Relaxed structures from a DFT study of B on Zr's site in ZrO2 (Pca21)

They can include metastable forms and reference structures, such as a clean host or a free molecule. Learned potentials proposed many of the starting structures, and made any amorphous part.

A periodic cell (BO64Zr31, net moment 1 μB), relaxed in HSE06:
96
Lattice="10.5722 0 0 5.2861 -10.1442 0 5.2861 0 -10.1948" pbc="T T T"
Zr 13.475 -6.163 -10.169
Zr 10.763 -3.888 -10.192
Zr 16.052 -3.885 -10.177
Zr 13.396 -1.157 -10.185
B 11.163 -7.765 -10.092
Zr 18.673 -6.293 -10.131
O 14.613 -9.95 -8.945
O 17.322 -5.265 -8.897
O 12.024 -5.235 -8.899
O 9.378 -4.879 -8.891
O 14.683 -4.935 -8.906
O 6.716 -0.318 -8.888
O 11.939 -0.196 -8.944
O 19.797 -10.055 -8.839
O 11.271 -7.862 -8.712
O 16.577 -7.943 -8.396
O 13.937 -7.276 -8.377
O 5.977 -2.898 -8.35
O 11.254 -2.872 -8.389
O 13.911 -2.293 -8.39
O 8.597 -2.16 -8.374
O 8.63 -7.252 -8.319
Zr 18.35 -9.003 -7.676
Zr 13.072 -8.945 -7.669
Zr 5.012 -1.192 -7.662
Zr 10.394 -1.175 -7.674
Zr 15.716 -6.281 -7.61
Zr 10.364 -6.221 -7.603
Zr 7.746 -3.866 -7.63
Zr 13.022 -3.893 -7.596
O 14.407 -9.948 -6.405
O 9.103 -4.917 -6.353
O 6.478 -0.155 -6.441
O 11.771 -0.184 -6.382
O 9.119 -9.975 -6.322
O 6.465 -5.243 -6.347
O 11.725 -5.23 -6.331
O 14.383 -4.926 -6.348
O 12.452 -7.897 -5.961
O 9.848 -7.302 -5.851
O 9.848 -2.202 -5.872
O 7.2 -7.942 -5.833
O 15.121 -7.289 -5.817
O 7.199 -2.869 -5.825
O 12.477 -2.871 -5.812
O 4.534 -2.216 -5.826
Zr 10.723 -8.985 -5.104
Zr 16.034 -8.965 -5.102
Zr 8.083 -6.295 -5.07
Zr 13.367 -6.273 -5.068
Zr 5.439 -3.878 -5.088
Zr 8.114 -1.196 -5.11
Zr 13.364 -1.199 -5.066
Zr 10.716 -3.85 -5.04
O 14.664 -9.972 -3.86
O 6.726 -0.187 -3.861
O 9.36 -9.983 -3.807
O 6.722 -5.255 -3.803
O 12.025 -5.247 -3.802
O 9.379 -4.94 -3.81
O 14.664 -4.906 -3.807
O 12.006 -0.149 -3.827
O 8.681 -2.247 -3.352
O 6.012 -7.943 -3.273
O 11.311 -7.933 -3.343
O 8.638 -7.304 -3.252
O 6.012 -2.872 -3.296
O 3.357 -2.215 -3.265
O 13.962 -7.283 -3.247
O 11.301 -2.875 -3.247
Zr 13.075 -8.999 -2.553
Zr 5.165 -6.249 -2.561
Zr 5.134 -1.186 -2.561
Zr 7.72 -9.003 -2.51
Zr 10.42 -6.282 -2.55
Zr 7.78 -3.863 -2.545
Zr 13.057 -3.914 -2.516
Zr 10.414 -1.145 -2.461
O 14.294 -10.136 -1.393
O 9.174 -9.928 -1.278
O 6.535 -5.255 -1.26
O 11.782 -5.294 -1.256
O 3.874 -4.989 -1.254
O 9.173 -4.865 -1.268
O 1.382 -0.337 -1.312
O 6.45 -0.155 -1.296
O 7.209 -2.867 -0.756
O 4.568 -2.224 -0.767
O 12.546 -7.954 -0.731
O 9.818 -7.283 -0.743
O 1.977 -2.969 -0.686
O 9.879 -2.225 -0.712
O 7.075 -7.892 -0.614
O 4.779 -7.276 -0.554
Zr 2.83 -1.204 -0.083
Zr 10.735 -8.969 -0.01

A periodic cell (BO64Zr31, charge -1), relaxed in HSE06:
96
Lattice="10.5722 0 0 5.2861 -10.1442 0 5.2861 0 -10.1948" pbc="T T T"
Zr 10.75 -3.872 -10.185
Zr 16.053 -3.885 -10.174
Zr 13.401 -1.159 -10.174
B 11.148 -7.768 -10.1
Zr 18.672 -6.3 -10.125
Zr 13.464 -6.183 -10.148
O 14.628 -9.98 -8.936
O 17.327 -5.273 -8.895
O 12.046 -5.22 -8.892
O 9.397 -4.902 -8.891
O 14.693 -4.946 -8.898
O 11.935 -0.203 -8.947
O 19.784 -10.04 -8.846
O 6.767 -0.274 -8.822
O 11.259 -7.817 -8.721
O 16.58 -7.952 -8.397
O 13.942 -7.309 -8.399
O 6.002 -2.893 -8.372
O 11.298 -2.872 -8.393
O 13.959 -2.288 -8.409
O 8.669 -2.241 -8.377
O 8.629 -7.249 -8.31
Zr 13.032 -9.017 -7.696
Zr 18.356 -9.012 -7.688
Zr 10.39 -1.201 -7.674
Zr 5.109 -1.13 -7.714
Zr 15.704 -6.303 -7.606
Zr 10.377 -6.221 -7.592
Zr 7.752 -3.871 -7.633
Zr 13.051 -3.874 -7.605
O 14.401 -9.975 -6.407
O 11.782 -0.189 -6.406
O 6.465 -0.146 -6.356
O 9.139 -9.96 -6.333
O 6.455 -5.25 -6.342
O 11.728 -5.222 -6.329
O 9.1 -4.914 -6.347
O 14.38 -4.935 -6.346
O 12.428 -7.889 -5.966
O 4.555 -2.218 -5.858
O 9.858 -2.205 -5.851
O 7.194 -7.945 -5.838
O 9.84 -7.29 -5.841
O 15.115 -7.297 -5.816
O 7.204 -2.872 -5.829
O 12.484 -2.865 -5.822
Zr 10.721 -8.973 -5.082
Zr 16.033 -8.984 -5.12
Zr 8.075 -6.299 -5.069
Zr 13.354 -6.287 -5.076
Zr 5.43 -3.869 -5.095
Zr 8.1 -1.195 -5.098
Zr 13.395 -1.199 -5.098
Zr 10.721 -3.856 -5.038
O 14.661 -9.975 -3.862
O 12.009 -0.152 -3.881
O 9.357 -9.992 -3.795
O 6.723 -5.256 -3.797
O 12.027 -5.25 -3.798
O 9.375 -4.938 -3.805
O 14.668 -4.914 -3.808
O 6.726 -0.185 -3.827
O 8.665 -2.258 -3.352
O 6.006 -7.948 -3.283
O 11.307 -7.928 -3.325
O 8.633 -7.309 -3.255
O 6.001 -2.871 -3.293
O 3.359 -2.235 -3.299
O 13.954 -7.287 -3.248
O 11.297 -2.882 -3.25
Zr 5.159 -6.254 -2.562
Zr 7.703 -9.034 -2.527
Zr 13.068 -9 -2.54
Zr 10.407 -6.279 -2.544
Zr 7.768 -3.867 -2.538
Zr 13.055 -3.907 -2.509
Zr 5.109 -1.202 -2.528
Zr 10.415 -1.151 -2.477
O 1.375 -0.36 -1.387
O 8.996 -0.004 -1.4
O 6.51 -5.251 -1.253
O 11.769 -5.289 -1.253
O 3.858 -4.993 -1.253
O 9.153 -4.875 -1.258
O 6.43 -0.148 -1.284
O 9.139 -9.927 -1.25
O 7.197 -2.861 -0.762
O 4.546 -2.225 -0.76
O 12.541 -7.957 -0.723
O 9.817 -7.282 -0.746
O 1.965 -2.956 -0.685
O 9.877 -2.235 -0.725
O 7.061 -7.896 -0.625
O 4.759 -7.293 -0.57
Zr 10.717 -8.976 -0.003
Zr 2.739 -1.157 -0.007

A periodic cell (BO64Zr31, net moment 1 μB), relaxed in HSE06:
96
Lattice="10.5722 0 0 5.2861 -10.1442 0 5.2861 0 -10.1948" pbc="T T T"
Zr 13.458 -6.175 -10.156
B 11.151 -7.769 -10.11
Zr 18.668 -6.311 -10.138
O 19.83 -10.116 -8.868
O 14.637 -9.983 -8.931
O 17.316 -5.292 -8.907
O 12.032 -5.22 -8.894
O 9.392 -4.925 -8.889
O 14.659 -4.886 -8.902
O 11.98 -0.168 -8.94
O 6.774 -0.294 -8.797
O 11.245 -7.845 -8.731
O 16.553 -7.942 -8.375
O 13.931 -7.287 -8.4
O 5.997 -2.934 -8.365
O 11.317 -2.852 -8.421
O 8.675 -2.256 -8.382
O 13.947 -2.116 -8.353
O 8.637 -7.291 -8.327
Zr 13.041 -9.005 -7.691
Zr 10.39 -1.2 -7.668
Zr 18.289 -8.958 -7.623
Zr 15.681 -6.273 -7.612
Zr 10.393 -6.233 -7.592
Zr 7.77 -3.898 -7.638
Zr 13.035 -3.849 -7.612
Zr 5.226 -1.221 -7.634
O 9.138 -9.957 -6.365
O 14.394 -9.971 -6.395
O 11.742 -5.19 -6.358
O 9.11 -4.92 -6.352
O 14.382 -4.913 -6.353
O 11.755 -0.175 -6.389
O 6.466 -5.256 -6.348
O 6.484 -0.142 -6.329
O 12.414 -7.87 -5.986
O 7.197 -2.861 -5.855
O 9.856 -2.206 -5.854
O 7.181 -7.946 -5.83
O 9.837 -7.285 -5.842
O 15.112 -7.285 -5.819
O 12.486 -2.848 -5.835
O 4.579 -2.212 -5.83
Zr 10.715 -8.968 -5.079
Zr 16.002 -8.981 -5.096
Zr 8.082 -6.292 -5.067
Zr 13.357 -6.28 -5.085
Zr 5.437 -3.888 -5.087
Zr 8.103 -1.201 -5.084
Zr 13.391 -1.179 -5.111
Zr 10.725 -3.851 -5.038
O 12.004 -0.156 -3.875
O 9.348 -9.988 -3.808
O 14.655 -9.983 -3.84
O 6.717 -5.265 -3.807
O 12.021 -5.249 -3.814
O 9.369 -4.938 -3.815
O 14.663 -4.917 -3.809
O 6.72 -0.189 -3.818
O 6.003 -7.954 -3.279
O 11.306 -7.937 -3.323
O 8.633 -7.31 -3.258
O 13.95 -7.295 -3.257
O 6.008 -2.881 -3.294
O 8.662 -2.263 -3.343
O 3.355 -2.232 -3.308
O 11.295 -2.886 -3.246
Zr 5.154 -6.263 -2.564
Zr 7.772 -3.89 -2.559
Zr 7.702 -9.036 -2.524
Zr 13.064 -9.002 -2.541
Zr 10.405 -6.287 -2.55
Zr 13.058 -3.907 -2.52
Zr 5.099 -1.21 -2.546
Zr 10.421 -1.157 -2.463
O 1.375 -0.361 -1.373
O 8.993 -0.001 -1.373
O 9.147 -9.929 -1.253
O 6.51 -5.261 -1.261
O 11.781 -5.3 -1.268
O 3.859 -4.997 -1.253
O 9.162 -4.883 -1.271
O 6.431 -0.18 -1.277
O 7.196 -2.896 -0.767
O 4.546 -2.236 -0.769
O 12.534 -7.968 -0.724
O 9.822 -7.278 -0.735
O 1.959 -2.958 -0.687
O 9.853 -2.253 -0.722
O 7.065 -7.892 -0.626
O 4.758 -7.301 -0.578
Zr 8.055 -1.208 -0.057
Zr 10.721 -8.975 -0.001
Zr 5.443 -3.896 0
Zr 10.773 -3.905 -0.013
Zr 2.753 -1.164 -0.012

A periodic cell (BO64Zr31, charge +3), relaxed in DD-RSH-CAM:
96
Lattice="10.5722 0 0 5.2861 -10.1442 0 5.2861 0 -10.1948" pbc="T T T"
Zr 10.665 -3.93 -10.173
Zr 16.023 -3.877 -10.192
Zr 18.574 -6.309 -10.097
Zr 13.338 -6.041 -10.03
O 19.927 -9.68 -9.155
O 12.037 -0.158 -8.956
O 14.71 -10.036 -8.936
O 17.255 -5.227 -8.9
O 9.297 -4.866 -8.907
O 14.621 -4.858 -8.873
O 6.8 -0.171 -8.882
O 11.938 -5.248 -8.791
O 16.59 -7.886 -8.49
O 13.913 -7.292 -8.415
O 5.998 -2.82 -8.405
O 11.317 -2.846 -8.448
O 8.672 -2.219 -8.383
O 13.946 -2.093 -8.398
O 8.65 -7.202 -8.252
Zr 13.217 -9.107 -7.713
Zr 5.21 -1.08 -7.75
Zr 18.275 -8.901 -7.637
Zr 15.667 -6.282 -7.597
Zr 7.716 -3.833 -7.644
Zr 13.035 -3.791 -7.592
Zr 10.421 -1.25 -7.609
Zr 10.269 -6.091 -7.472
O 11.551 -7.867 -7.25
O 9.156 -9.925 -6.491
O 6.524 -0.176 -6.367
O 11.763 -0.121 -6.42
O 14.429 -9.987 -6.337
O 6.423 -5.217 -6.342
O 11.753 -5.158 -6.264
O 9.092 -4.853 -6.337
O 14.383 -4.855 -6.34
O 12.376 -7.837 -6.079
O 17.698 -7.904 -5.861
O 15.045 -7.299 -5.852
O 12.454 -2.786 -5.89
O 4.584 -2.168 -5.918
O 7.208 -2.862 -5.827
O 9.851 -2.197 -5.827
O 9.773 -7.192 -5.719
Zr 10.669 -8.962 -5.18
Zr 13.413 -1.175 -5.181
Zr 16.008 -8.972 -5.069
Zr 5.444 -3.818 -5.107
Zr 8.036 -6.273 -5.044
Zr 13.415 -6.113 -5.04
Zr 10.735 -3.806 -5
Zr 8.088 -1.213 -5.048
O 9.361 -9.983 -3.894
O 12.019 -0.171 -3.927
O 6.7 -0.126 -3.863
O 14.657 -9.987 -3.772
O 12.045 -5.185 -3.752
O 9.375 -4.888 -3.799
O 14.684 -4.918 -3.81
O 6.71 -5.263 -3.743
O 11.344 -7.874 -3.439
O 3.391 -2.251 -3.392
O 8.688 -7.306 -3.33
O 13.978 -7.311 -3.348
O 6.056 -2.867 -3.316
O 8.671 -2.231 -3.276
O 6.068 -7.961 -3.232
O 11.331 -2.826 -3.24
Zr 7.839 -9.075 -2.643
Zr 12.993 -8.931 -2.628
Zr 5.151 -6.294 -2.574
Zr 10.401 -6.24 -2.63
Zr 5.117 -1.239 -2.589
Zr 7.785 -3.877 -2.542
Zr 13.085 -3.861 -2.468
Zr 10.502 -1.133 -2.493
O 1.426 -0.256 -1.395
O 9.261 -10.055 -1.315
O 6.549 -0.28 -1.311
O 14.384 -9.876 -1.222
O 6.421 -5.387 -1.159
O 11.693 -5.291 -1.232
O 3.804 -5.147 -1.248
O 9.126 -4.918 -1.244
O 4.503 -2.357 -0.87
O 12.332 -7.918 -0.837
O 8.167 -7.831 -0.844
O 9.564 -7.474 -0.813
O 7.206 -2.977 -0.713
O 1.925 -2.926 -0.705
O 9.855 -2.161 -0.739
O 4.453 -7.716 -0.46
B 14.791 -9.005 -0.173
Zr 10.814 -9.133 -0.014
Zr 8.066 -1.293 -0.014
Zr 2.768 -1.162 -0.036

A periodic cell (BO64Zr31, charge +2, net moment 1 μB), relaxed in DD-RSH-CAM:
96
Lattice="10.5722 0 0 5.2861 -10.1442 0 5.2861 0 -10.1948" pbc="T T T"
Zr 18.458 -6.186 -10.094
Zr 13.433 -6.115 -10.129
B 10.885 -9.125 -9.05
O 11.971 -10.087 -8.955
O 12.135 -0.051 -8.968
O 14.701 -9.962 -8.934
O 20.219 -9.786 -8.906
O 11.965 -5.239 -8.883
O 17.239 -5.157 -8.872
O 14.608 -4.865 -8.926
O 9.322 -4.832 -8.915
O 16.603 -7.817 -8.471
O 8.678 -7.226 -8.472
O 11.295 -2.811 -8.492
O 13.907 -7.235 -8.387
O 6.01 -2.792 -8.431
O 8.599 -2.127 -8.402
O 13.935 -2.129 -8.409
O 11.204 -8.049 -8.181
Zr 18.357 -8.883 -7.65
Zr 10.403 -1.184 -7.655
Zr 13.134 -8.9 -7.565
Zr 10.342 -6.187 -7.592
Zr 15.675 -6.225 -7.594
Zr 7.762 -3.794 -7.626
Zr 13.007 -3.819 -7.621
Zr 5.117 -1.212 -7.603
O 9.094 -9.969 -6.395
O 14.42 -9.968 -6.367
O 6.436 -5.189 -6.356
O 9.074 -4.921 -6.375
O 14.351 -4.887 -6.373
O 6.49 -0.148 -6.376
O 11.736 -0.113 -6.436
O 11.715 -5.186 -6.337
O 7.17 -7.887 -5.9
O 9.806 -7.28 -5.859
O 15.11 -7.266 -5.863
O 7.167 -2.816 -5.871
O 12.434 -2.806 -5.902
O 4.527 -2.208 -5.883
O 9.817 -2.232 -5.92
O 12.499 -7.909 -5.811
Zr 10.738 -8.939 -5.113
Zr 16.004 -8.948 -5.115
Zr 8.083 -6.278 -5.079
Zr 13.348 -6.232 -5.062
Zr 5.435 -3.84 -5.113
Zr 8.099 -1.178 -5.09
Zr 13.358 -1.18 -5.141
Zr 10.707 -3.838 -5.036
O 14.671 -9.976 -3.857
O 12.017 -0.125 -3.942
O 9.358 -9.988 -3.843
O 6.719 -5.22 -3.827
O 12.035 -5.214 -3.787
O 9.376 -4.942 -3.82
O 14.668 -4.873 -3.842
O 6.721 -0.169 -3.835
O 8.688 -2.272 -3.387
O 3.359 -2.226 -3.355
O 6.042 -7.928 -3.272
O 11.287 -7.914 -3.326
O 8.629 -7.309 -3.294
O 14.015 -7.287 -3.284
O 6.018 -2.857 -3.322
O 11.321 -2.848 -3.284
Zr 5.182 -6.187 -2.711
Zr 7.782 -9.083 -2.646
Zr 13.054 -8.965 -2.572
Zr 7.78 -3.848 -2.57
Zr 5.121 -1.197 -2.565
Zr 10.374 -6.289 -2.539
Zr 13.038 -3.856 -2.519
Zr 10.41 -1.123 -2.486
O 14.255 -10.122 -1.403
O 1.418 -0.383 -1.444
O 9.149 -9.943 -1.284
O 3.861 -5.23 -1.257
O 9.105 -4.862 -1.267
O 6.413 -0.153 -1.278
O 6.47 -5.347 -1.239
O 11.694 -5.24 -1.238
O 12.548 -7.884 -0.793
O 9.709 -7.297 -0.752
O 7.174 -2.866 -0.799
O 4.484 -2.29 -0.838
O 9.837 -2.209 -0.771
O 1.957 -2.951 -0.704
O 6.988 -8.066 -0.528
O 5.75 -8.343 -0.304
Zr 2.79 -1.152 -0.063
Zr 8.064 -1.192 -0.061
Zr 10.744 -8.94 -0.005
Zr 5.418 -3.903 -0.007
Zr 10.717 -3.828 -0.009

A periodic cell (BO64Zr31, charge +1), relaxed in DD-RSH-CAM:
96
Lattice="10.5722 0 0 5.2861 -10.1442 0 5.2861 0 -10.1948" pbc="T T T"
Zr 10.701 -3.9 -10.19
Zr 15.985 -3.849 -10.185
Zr 13.36 -6.201 -10.147
Zr 18.459 -6.195 -10.086
B 10.894 -9.033 -9.197
O 11.976 -10.085 -8.985
O 12.123 -0.067 -8.958
O 14.706 -9.97 -8.928
O 20.216 -9.759 -8.948
O 11.965 -5.243 -8.882
O 17.237 -5.164 -8.864
O 14.608 -4.881 -8.913
O 9.327 -4.842 -8.91
O 16.607 -7.828 -8.468
O 11.298 -2.817 -8.477
O 13.901 -7.25 -8.378
O 8.668 -7.217 -8.447
O 6.012 -2.782 -8.427
O 8.616 -2.143 -8.385
O 13.94 -2.127 -8.415
O 11.215 -8.052 -8.169
Zr 18.369 -8.889 -7.66
Zr 13.11 -8.916 -7.582
Zr 10.356 -6.207 -7.593
Zr 15.664 -6.231 -7.6
Zr 7.76 -3.805 -7.615
Zr 13.021 -3.828 -7.626
Zr 5.122 -1.162 -7.646
Zr 10.411 -1.182 -7.644
O 9.103 -9.962 -6.396
O 14.425 -9.973 -6.372
O 6.42 -5.183 -6.353
O 9.076 -4.926 -6.368
O 14.348 -4.886 -6.364
O 6.495 -0.157 -6.384
O 11.751 -0.117 -6.429
O 11.717 -5.188 -6.337
O 7.18 -7.883 -5.916
O 15.113 -7.266 -5.854
O 7.177 -2.827 -5.859
O 12.451 -2.809 -5.896
O 4.534 -2.191 -5.895
O 9.831 -2.232 -5.906
O 12.504 -7.917 -5.798
O 9.819 -7.279 -5.837
Zr 16.018 -8.951 -5.114
Zr 10.738 -8.948 -5.105
Zr 8.082 -6.281 -5.07
Zr 13.354 -6.239 -5.058
Zr 5.425 -3.824 -5.107
Zr 8.1 -1.181 -5.093
Zr 13.362 -1.169 -5.118
Zr 10.72 -3.845 -5.033
O 14.676 -9.982 -3.867
O 12.015 -0.108 -3.91
O 9.366 -9.99 -3.838
O 6.723 -5.225 -3.812
O 12.045 -5.217 -3.778
O 9.383 -4.939 -3.815
O 14.681 -4.885 -3.829
O 6.729 -0.17 -3.835
O 8.682 -2.279 -3.391
O 3.361 -2.241 -3.358
O 6.034 -7.916 -3.312
O 11.283 -7.921 -3.317
O 8.624 -7.316 -3.288
O 14.001 -7.294 -3.277
O 11.318 -2.854 -3.278
O 6.015 -2.848 -3.318
Zr 5.177 -6.205 -2.683
Zr 13.055 -8.97 -2.569
Zr 7.777 -3.853 -2.557
Zr 5.106 -1.186 -2.562
Zr 7.725 -9.05 -2.547
Zr 10.359 -6.296 -2.536
Zr 13.038 -3.857 -2.5
Zr 10.399 -1.14 -2.492
O 1.423 -0.453 -1.444
O 8.954 -0.017 -1.422
O 9.158 -9.957 -1.267
O 3.829 -5.228 -1.255
O 9.068 -4.906 -1.259
O 6.413 -0.152 -1.278
O 6.434 -5.304 -1.242
O 11.673 -5.253 -1.233
O 12.564 -7.895 -0.781
O 9.734 -7.312 -0.752
O 7.169 -2.852 -0.795
O 4.488 -2.299 -0.834
O 9.831 -2.235 -0.776
O 1.955 -2.972 -0.684
O 7.07 -8.026 -0.624
O 5.692 -8.328 -0.329
Zr 2.782 -1.159 -0.051
Zr 8.068 -1.193 -0.055
Zr 10.741 -8.945 -0.005

A periodic cell (BO64Zr31, net moment 1 μB), relaxed in DD-RSH-CAM:
96
Lattice="10.5722 0 0 5.2861 -10.1442 0 5.2861 0 -10.1948" pbc="T T T"
Zr 10.763 -3.883 -10.174
Zr 16.052 -3.884 -10.163
Zr 13.394 -1.163 -10.167
B 11.166 -7.744 -10.102
Zr 18.671 -6.296 -10.117
Zr 13.479 -6.164 -10.148
O 14.623 -9.966 -8.94
O 12.053 -5.209 -8.894
O 17.349 -5.243 -8.889
O 14.717 -4.963 -8.9
O 9.403 -4.895 -8.886
O 6.732 -0.306 -8.861
O 11.944 -0.182 -8.94
O 19.796 -10.078 -8.814
O 11.282 -7.833 -8.744
O 16.592 -7.925 -8.421
O 13.947 -7.294 -8.392
O 5.988 -2.876 -8.366
O 11.268 -2.849 -8.409
O 13.925 -2.324 -8.413
O 8.605 -2.176 -8.404
O 8.642 -7.268 -8.337
Zr 18.349 -9.001 -7.667
Zr 10.385 -1.182 -7.667
Zr 13.089 -8.931 -7.63
Zr 15.723 -6.294 -7.595
Zr 10.359 -6.225 -7.588
Zr 7.748 -3.852 -7.619
Zr 13.021 -3.887 -7.577
Zr 4.999 -1.206 -7.635
O 14.38 -9.972 -6.394
O 9.071 -4.944 -6.353
O 11.74 -0.165 -6.386
O 6.442 -0.129 -6.428
O 9.089 -9.993 -6.304
O 6.436 -5.225 -6.34
O 11.695 -5.208 -6.328
O 14.357 -4.947 -6.341
O 12.437 -7.874 -5.978
O 7.183 -7.92 -5.856
O 9.834 -7.324 -5.871
O 9.827 -2.231 -5.897
O 15.105 -7.314 -5.838
O 7.183 -2.848 -5.846
O 12.458 -2.849 -5.83
O 4.516 -2.24 -5.843
Zr 10.714 -8.983 -5.088
Zr 16.034 -8.962 -5.087
Zr 8.081 -6.304 -5.057
Zr 13.366 -6.279 -5.052
Zr 5.441 -3.874 -5.076
Zr 8.113 -1.211 -5.088
Zr 10.712 -3.845 -5.025
Zr 13.362 -1.207 -5.046
O 14.691 -9.996 -3.851
O 6.75 -0.171 -3.85
O 9.39 -10.004 -3.797
O 6.744 -5.242 -3.793
O 12.05 -5.23 -3.797
O 9.402 -4.959 -3.805
O 14.689 -4.924 -3.803
O 12.037 -0.121 -3.838
O 11.327 -7.913 -3.361
O 8.696 -2.274 -3.375
O 6.029 -7.922 -3.287
O 8.655 -7.328 -3.276
O 13.98 -7.303 -3.265
O 6.027 -2.854 -3.315
O 11.316 -2.848 -3.274
O 3.372 -2.235 -3.281
Zr 7.721 -9.007 -2.502
Zr 13.075 -8.995 -2.539
Zr 10.426 -6.286 -2.541
Zr 5.171 -6.25 -2.545
Zr 7.783 -3.86 -2.532
Zr 13.059 -3.911 -2.504
Zr 5.143 -1.19 -2.548
Zr 10.425 -1.151 -2.443
O 8.986 -0.018 -1.393
O 9.163 -9.938 -1.268
O 11.759 -5.275 -1.252
O 6.515 -5.231 -1.251
O 3.852 -5 -1.252
O 9.15 -4.878 -1.259
O 1.385 -0.339 -1.322
O 6.431 -0.134 -1.289
O 12.541 -7.935 -0.753
O 9.806 -7.296 -0.764
O 7.194 -2.843 -0.777
O 4.556 -2.239 -0.782
O 1.961 -2.954 -0.705
O 9.872 -2.244 -0.728
O 7.067 -7.864 -0.641
O 4.78 -7.271 -0.57
Zr 2.835 -1.217 -0.095
Zr 10.728 -8.963 0

A periodic cell (BO64Zr31, charge -1), relaxed in DD-RSH-CAM:
96
Lattice="10.5722 0 0 5.2861 -10.1442 0 5.2861 0 -10.1948" pbc="T T T"
Zr 15.992 -8.973 -10.187
Zr 10.747 -3.862 -10.17
Zr 16.051 -3.884 -10.159
Zr 8.014 -1.158 -10.193
Zr 13.396 -1.17 -10.155
B 11.149 -7.735 -10.119
Zr 18.673 -6.305 -10.111
Zr 13.469 -6.19 -10.123
O 14.64 -9.993 -8.925
O 17.358 -5.252 -8.893
O 12.082 -5.187 -8.891
O 14.73 -4.981 -8.892
O 9.428 -4.924 -8.888
O 11.946 -0.19 -8.945
O 19.789 -10.06 -8.826
O 11.266 -7.773 -8.758
O 6.777 -0.268 -8.806
O 16.594 -7.936 -8.419
O 13.954 -7.337 -8.414
O 6.016 -2.877 -8.387
O 11.313 -2.844 -8.413
O 8.683 -2.262 -8.404
O 13.977 -2.322 -8.437
O 8.638 -7.27 -8.33
Zr 13.04 -9.025 -7.676
Zr 18.355 -9.013 -7.676
Zr 10.388 -1.205 -7.664
Zr 5.113 -1.14 -7.7
Zr 15.71 -6.317 -7.589
Zr 10.376 -6.235 -7.577
Zr 7.758 -3.864 -7.624
Zr 13.055 -3.866 -7.586
O 14.372 -9.998 -6.397
O 11.753 -0.167 -6.403
O 9.114 -9.975 -6.31
O 6.427 -5.231 -6.338
O 11.699 -5.202 -6.326
O 14.351 -4.958 -6.341
O 9.07 -4.943 -6.348
O 6.436 -0.13 -6.346
O 12.415 -7.871 -5.987
O 7.177 -7.922 -5.859
O 9.827 -7.312 -5.857
O 7.19 -2.852 -5.851
O 4.542 -2.24 -5.881
O 9.841 -2.231 -5.873
O 15.101 -7.322 -5.833
O 12.471 -2.843 -5.839
Zr 10.712 -8.973 -5.069
Zr 16.035 -8.979 -5.097
Zr 8.075 -6.309 -5.059
Zr 13.351 -6.297 -5.063
Zr 5.428 -3.866 -5.086
Zr 8.098 -1.207 -5.078
Zr 13.395 -1.207 -5.077
Zr 10.718 -3.849 -5.024
O 14.693 -10.002 -3.852
O 12.047 -0.124 -3.882
O 9.384 -10.01 -3.775
O 6.744 -5.245 -3.789
O 12.051 -5.232 -3.793
O 9.398 -4.955 -3.801
O 14.693 -4.929 -3.805
O 6.754 -0.165 -3.82
O 8.679 -2.283 -3.37
O 6.021 -7.929 -3.296
O 11.324 -7.905 -3.347
O 8.65 -7.334 -3.283
O 13.97 -7.308 -3.268
O 6.016 -2.852 -3.316
O 11.308 -2.858 -3.27
O 3.373 -2.253 -3.313
Zr 5.164 -6.251 -2.554
Zr 7.708 -9.03 -2.514
Zr 13.066 -8.995 -2.526
Zr 10.412 -6.283 -2.534
Zr 7.767 -3.867 -2.523
Zr 13.057 -3.903 -2.495
Zr 5.117 -1.211 -2.511
Zr 10.415 -1.161 -2.453
O 1.357 -0.346 -1.379
O 8.967 -0.031 -1.394
O 11.743 -5.268 -1.251
O 3.831 -5.005 -1.253
O 6.401 -0.122 -1.283
O 9.116 -9.936 -1.234
O 6.483 -5.221 -1.248
O 9.127 -4.89 -1.249
O 9.81 -7.299 -0.768
O 7.181 -2.831 -0.785
O 4.53 -2.238 -0.775
O 7.049 -7.862 -0.653
O 12.537 -7.936 -0.743
O 1.949 -2.939 -0.702
O 9.866 -2.254 -0.74
O 4.763 -7.285 -0.592
